Computed properties of Sc4Pt3Ge (Pmm2)

This crystal was derived from La4Pt3Ge (Pmm2) by replacing La by Sc.

We optimised the atoms and lattice with plane-wave r2SCAN in VASP, keeping the symmetry. For comparison we relaxed it with PBEsol (VASP) and the machine-learned potential MACE-MPA-0.

Computing times, on virtual CPUs of a shared Intel Xeon server
Method | k-points | One run
r2SCAN (VASP) | 9×9×4 | not given
r2SCAN (GPAW) | 9×9×4 | 6.7 min on 8 CPUs
PBEsol (VASP) | 9×9×4 | not given
TM (VASP) | 9×9×4 | not given
MACE-MPA-0 | n/a | under 1 s on 1 CPU
One run is the wall time to compute the 8-atom cell from scratch, at fixed geometry with those k-points, plus any analysis of its bands, orbitals and charges, which differs between methods.

The density of states is a broadened average over interpolated bands, and can be 20% or more from the value at the Fermi level itself.

The crystal is orthorhombic (Pmm2). Its primitive cell in fractional coordinates:
a, b, c = 3.505, 4.251, 10.136 Å; α, β, γ = 90°, 90°, 90°
Ge 0.5 0.5 0.0547
Sc 0 0 0.9972
Sc 0 0.5 0.285
Sc 0.5 0 0.4957
Sc 0.5 0.5 0.7751
Pt 0 0 0.7302
Pt 0 0.5 0.5505
Pt 0.5 0 0.2214

Property | Method and value
Formation energy (eV/atom) | r2SCAN gives −1.204, PBEsol gives −1.102, MACE-MPA-0 gives −1.117
Volume per atom (Å³) | r2SCAN gives 18.88, PBEsol gives 18.30, MACE-MPA-0 gives 19.16
Bulk modulus (GPa) | MACE-MPA-0 gives 105
Density of states at E_F (states/eV per atom) | r2SCAN gives 0.77, PBEsol gives 0.81

It has no band gap in r2SCAN, and the states at the Fermi level are mainly Sc d and Pt p.

At 0 K, MACE-MPA-0 finds it unstable, with imaginary vibration in a supercell of 32 atoms (down to 47i cm⁻¹).